Relaxed structures: SnGe2Si5

In SnGe2Si5, one Si atom in 25 (next to 4 Si) was replaced by Al or Sb. All runs used one cell of 40 atoms, in which the atoms and the lattice relaxed.

Al substituting for Si (next to 4 Si) in SnGe2Si5 (I-42m), 1 in 25, relaxed in r2SCAN (our DFT code):
{"group": "I-4", "cell": {"a": 12.631, "c": 11.287}, "sites": [["Al", "2a", 0, 0, 0], ["Ge", "2c", 0, 0.5, 0.25], ["Ge", "2d", 0, 0.5, 0.75], ["Ge", "8g", 0.0997, 0.7984, 0.7473], ["Ge", "8g", 0.102, 0.7991, 0.2532], ["Si", "8g", 0.0398, 0.6521, 0.6261], ["Si", "8g", 0.0476, 0.1425, 0.8658], ["Si", "8g", 0.0532, 0.16, 0.3722], ["Si", "8g", 0.0603, 0.6476, 0.1294], ["Si", "8g", 0.1011, 0.3002, 0.4996], ["Si", "8g", 0.2428, 0.2549, 0.6264], ["Sn", "2b", 0, 0, 0.5], ["Sn", "8g", 0.0977, 0.2992, 0.9985]]}

Al substituting for Si (next to 4 Si) in SnGe2Si5 (I-42m), 1 in 25, relaxed in PBEsol (our DFT code):
{"group": "I-4", "cell": {"a": 12.605, "c": 11.264}, "sites": [["Al", "2a", 0, 0, 0], ["Ge", "2c", 0, 0.5, 0.25], ["Ge", "2d", 0, 0.5, 0.75], ["Ge", "8g", 0.0998, 0.7983, 0.7471], ["Ge", "8g", 0.1022, 0.799, 0.2535], ["Si", "8g", 0.0397, 0.652, 0.6259], ["Si", "8g", 0.0475, 0.1423, 0.8655], ["Si", "8g", 0.0532, 0.1601, 0.3723], ["Si", "8g", 0.0605, 0.6476, 0.1296], ["Si", "8g", 0.1012, 0.3002, 0.4996], ["Si", "8g", 0.243, 0.255, 0.6261], ["Sn", "2b", 0, 0, 0.5], ["Sn", "8g", 0.0974, 0.299, 0.9983]]}

Al substituting for Si (next to 4 Si) in SnGe2Si5 (I-42m), 1 in 25, relaxed in optB88-vdW (CP2K):
{"group": "I-4", "cell": {"a": 12.768, "c": 11.397}, "sites": [["Al", "2a", 0, 0, 0], ["Ge", "2c", 0, 0.5, 0.25], ["Ge", "2d", 0, 0.5, 0.75], ["Ge", "8g", 0.0995, 0.7985, 0.7477], ["Ge", "8g", 0.1021, 0.7993, 0.2529], ["Si", "8g", 0.0392, 0.6524, 0.6254], ["Si", "8g", 0.0473, 0.1416, 0.8672], ["Si", "8g", 0.0534, 0.1605, 0.3728], ["Si", "8g", 0.0608, 0.6474, 0.1286], ["Si", "8g", 0.1011, 0.3001, 0.4995], ["Si", "8g", 0.2421, 0.2549, 0.6257], ["Sn", "2b", 0, 0, 0.5], ["Sn", "8g", 0.098, 0.2993, 0.9984]]}

Sb substituting for Si (next to 4 Si) in SnGe2Si5 (I-42m), 1 in 25, relaxed in r2SCAN (our DFT code):
{"group": "I-4", "cell": {"a": 12.664, "c": 11.302}, "sites": [["Ge", "2c", 0, 0.5, 0.25], ["Ge", "2d", 0, 0.5, 0.75], ["Ge", "8g", 0.1004, 0.7969, 0.2541], ["Ge", "8g", 0.1024, 0.7983, 0.7459], ["Sb", "2a", 0, 0, 0], ["Si", "8g", 0.0388, 0.6522, 0.6268], ["Si", "8g", 0.0505, 0.1521, 0.8598], ["Si", "8g", 0.0532, 0.1599, 0.3732], ["Si", "8g", 0.0612, 0.6464, 0.129], ["Si", "8g", 0.1007, 0.2998, 0.4998], ["Si", "8g", 0.2414, 0.2545, 0.6263], ["Sn", "2b", 0, 0, 0.5], ["Sn", "8g", 0.0989, 0.3027, 0.0015]]}

Sb substituting for Si (next to 4 Si) in SnGe2Si5 (I-42m), 1 in 25, relaxed in PBEsol (our DFT code):
{"group": "I-4", "cell": {"a": 12.636, "c": 11.287}, "sites": [["Ge", "2c", 0, 0.5, 0.25], ["Ge", "2d", 0, 0.5, 0.75], ["Ge", "8g", 0.1003, 0.7967, 0.2542], ["Ge", "8g", 0.1027, 0.7982, 0.7458], ["Sb", "2a", 0, 0, 0], ["Si", "8g", 0.0387, 0.6522, 0.6269], ["Si", "8g", 0.0505, 0.1522, 0.8596], ["Si", "8g", 0.0532, 0.16, 0.3732], ["Si", "8g", 0.0615, 0.6462, 0.129], ["Si", "8g", 0.1007, 0.2997, 0.4999], ["Si", "8g", 0.2413, 0.2544, 0.6262], ["Sn", "2b", 0, 0, 0.5], ["Sn", "8g", 0.0988, 0.3028, 0.0016]]}

Sb substituting for Si (next to 4 Si) in SnGe2Si5 (I-42m), 1 in 25, relaxed in optB88-vdW (CP2K):
{"group": "I-4", "cell": {"a": 12.814, "c": 11.442}, "sites": [["Ge", "2c", 0, 0.5, 0.25], ["Ge", "2d", 0, 0.5, 0.75], ["Ge", "8g", 0.1006, 0.7966, 0.2545], ["Ge", "8g", 0.1026, 0.798, 0.7456], ["Sb", "2a", 0, 0, 0], ["Si", "8g", 0.0382, 0.6522, 0.6258], ["Si", "8g", 0.0505, 0.1524, 0.8596], ["Si", "8g", 0.0534, 0.1604, 0.3742], ["Si", "8g", 0.0618, 0.6463, 0.1282], ["Si", "8g", 0.1008, 0.2998, 0.4998], ["Si", "8g", 0.241, 0.2547, 0.6252], ["Sn", "2b", 0, 0, 0.5], ["Sn", "8g", 0.0988, 0.3028, 0.0014]]}
